Computed properties of Zn2GeSiAs4 (I-42m)

The starting structure is a calculated one from the Alexandria database (agm004871934).

Method
The geometry is from r2SCAN (VASP, 500 eV cutoff) under symmetry constraints. Single-point runs followed with the hybrid HSE06 (VASP). Values from PBEsol (VASP) and the machine-learned potential MACE-MPA-0 follow a separate relaxation.

Computing times, on virtual CPUs of a shared AMD EPYC server
Method | k-points | One run
r2SCAN (VASP) | 9×9×9 | not given
r2SCAN (GPAW) | 9×9×9 | 12 min on 8 CPUs
PBEsol (VASP) | 9×9×9 | not given
LAK (VASP) | 9×9×9 | not given
mBEEF (VASP) | 9×9×9 | not given
Hartree-Fock (VASP) | 5×5×5 | not given
HSE06 (VASP) | 5×5×5 | not given
MACE-MPA-0 | n/a | under 1 s on 1 CPU
One run is the wall time to compute the 8-atom cell from scratch, at fixed geometry with those k-points, plus any analysis of its bands, orbitals and charges, which differs between methods.

Properties
Property | Method and value
Band gap (eV) | r2SCAN gives 0.05, HSE06 gives 0.46, PBEsol gives 0.00
Formation energy (eV/atom) | r2SCAN gives −0.223, PBEsol gives −0.115, MACE-MPA-0 gives −0.158
Volume per atom (Å³) | r2SCAN gives 21.99, PBEsol gives 21.91, MACE-MPA-0 gives 22.94
Bulk modulus (GPa) | MACE-MPA-0 gives 64

Stability
At 0 K, MACE-MPA-0 finds no imaginary vibration in a supercell of 64 atoms.

Structure
The crystal is tetragonal (I-42m). Its primitive cell in POSCAR format:
Zn2GeSiAs4
1.0
-2.7831 2.7831 5.6779
2.7831 -2.7831 5.6779
2.7831 2.7831 -5.6779
Si Zn Ge As
1 2 1 4
Direct
0.5 0.5 0
0.25 0.75 0.5
0.75 0.25 0.5
0 0 0
0.1309 0.6175 0
0.3825 0.3825 0.5134
0.6175 0.1309 0
0.8691 0.8691 0.4866

Zn has 4 As at 2.42 Å; Si has 4 As at 2.39 Å; Ge has 4 As at 2.47 Å.